Crystal record: Cr3PO7 (R3m)

The starting structure is that of Ga3PO7 (R3m), with Ga replaced by Cr.

VASP relaxed the atoms and the lattice in PBE+U, with PBE PAW potentials (O, P, Cr_pv), a 520 eV cutoff, Gaussian smearing of 0.05 eV, U = 3.7 eV on Cr d and 5×5×5 k-points along the computed cell's own vectors. r2SCAN was run once at that geometry, with no U, from the same starting spins. Its potential for Cr has the 3p shell in the core. The spins are collinear and spin–orbit coupling is left out, so no moment has an orbital part. An atom's moment is the part within a sphere round it, so the atoms' moments needn't add up to the cell's. In a test, such moments on V to Ni lay typically 0.2 to 0.4 μB from measured ordered moments. In a test, a search of spin orders like the one below ended with antiparallel spins for three in four known antiferromagnets, and with parallel ones for seven in eight ferromagnets.

Computing times, on virtual CPUs of a shared Intel Xeon server
Method | k-points | Work | Runs | Total CPU time
PBE+U (VASP) | 5×5×5 | 1 cell of 11 atoms, relaxed | 7 | 97 min
r2SCAN (VASP) | 5×5×5 | 1 cell of 11 atoms, fixed geometry | 1 | 6 min
A total includes any relaxation, mostly from another method's geometry, and further runs for band edges, spin states, other properties or references, whose cells and meshes can differ.

A machine-learned potential finds that the relaxed structure, once disturbed, distorts and gains about 68 meV per atom or more. The PBE+U formation energy is against the pure elements, each relaxed by the same method but with no U on Cr. It includes the fitted corrections of Wang et al. (2021) that the Materials Project uses: −0.687 eV for each O and −1.999 eV for each Cr. In a test on known compounds, such values lay typically 0.05 eV per atom from measured enthalpies, and over 0.18 in one case of ten. It doesn't show whether the crystal is stable against other compounds.

The crystal is trigonal (R3m). Its 11-atom cell in fractional coordinates:
a, b, c = 5.223, 5.223, 5.223 Å; α, β, γ = 101.35°, 101.35°, 101.35°
O 0.2891 0.2891 0.9718
O 0.7219 0.3644 0.7219
O 0.7219 0.7219 0.3644
O 0.2891 0.9718 0.2891
O 0.9718 0.2891 0.2891
O 0.8956 0.8956 0.8956
O 0.3644 0.7219 0.7219
P 0.1263 0.1263 0.1263
Cr 0.5875 0.5875 0.9764
Cr 0.5875 0.9764 0.5875
Cr 0.9764 0.5875 0.5875

Spin moments in μB, in the same order of atoms:
PBE+U: 0.00 −0.06 −0.06 0.00 0.00 −0.04 −0.06 0.01 2.97 2.97 2.97
r2SCAN: 0.01 −0.05 −0.05 0.01 0.01 −0.03 −0.05 0.01 2.94 2.94 2.94

Property | Method and value
Net spin moment of the 11-atom cell | PBE+U gives 9.00 μB, r2SCAN gives 9.00 μB
Formation energy | PBE+U gives −2.300 eV/atom
Volume | PBE+U gives 12.07 Å³ per atom

In PBE+U the state given has parallel spins, and a gap at the computed k-points. Its spins started with sizes of 4 μB on Cr. The crystal was first relaxed from a start with parallel spins, and two other patterns of signs were then tried at that geometry. The first state is the one given. The nearest other had antiparallel spins that cancel, and lay 3 meV per atom of Cr above it. So small a difference leaves the true order open. The relaxation kept the symmetry of the atoms and their starting spins. Any distortions of under 0.02 Å were then averaged out.